Relaxed structures: Pt2SSeTe2

Sheets with different numbers of (0001) layers were taken from layered Pt2SSeTe2, stacked as in the bulk. Each sheet stands free in vacuum, and its atoms and in-plane lattice relaxed.

Pt2SSeTe2 (P3m1), relaxed in PBE+D3(BJ) (VASP):
{"group": "P3m1", "cell": {"a": 3.887, "c": 9.721}, "sites": [["Pt", "1c", "2/3", "1/3", 0.0228], ["Pt", "1c", "2/3", "1/3", 0.4814], ["S", "1a", 0, 0, 0.14], ["Se", "1b", "1/3", "2/3", 0.3501], ["Te", "1a", 0, 0, 0.6234], ["Te", "1b", "1/3", "2/3", 0.8821]]}

A sheet of Pt2SSeTe2 (P3m1), 1 layer, relaxed in PBE+D3(BJ) (VASP):
6
Lattice="3.8614 0 0 -1.9307 3.3441 0 0 0 20.708" pbc="T T F"
S 0 2.229 6.444
Pt 1.931 1.115 7.609
Te 0 0 8.974
Te 0 2.229 11.575
Pt 1.931 1.115 12.962
Se 0 0 14.274

A sheet of Pt2SSeTe2 (P3m1), 2 layers, relaxed in PBE+D3(BJ) (VASP):
12
Lattice="3.8724 0 0 -1.9362 3.3536 0 0 0 30.4617" pbc="T T F"
S 0 2.236 6.444
Pt 1.936 1.118 7.604
Te 0 0 8.962
Te 0 2.236 11.526
Pt 1.936 1.118 12.912
Se 0 0 14.199
S 0 2.236 16.248
Pt 1.936 1.118 17.398
Te 0 0 18.774
Te 0 2.236 21.353
Pt 1.936 1.118 22.735
Se 0 0 24.042

A sheet of Pt2SSeTe2 (P3m1), 3 layers, relaxed in PBE+D3(BJ) (VASP):
18
Lattice="3.8768 0 0 -1.9384 3.3574 0 0 0 40.2155" pbc="T T F"
S 0 2.238 6.463
Pt 1.938 1.119 7.619
Te 0 0 8.975
Te 0 2.238 11.525
Pt 1.938 1.119 12.907
Se 0 0 14.191
S 0 2.238 16.242
Pt 1.938 1.119 17.387
Te 0 0 18.763
Te 0 2.238 21.299
Pt 1.938 1.119 22.687
Se 0 0 23.972
S 0 2.238 26.012
Pt 1.938 1.119 27.16
Te 0 0 28.532
Te 0 2.238 31.095
Pt 1.938 1.119 32.475
Se 0 0 33.778
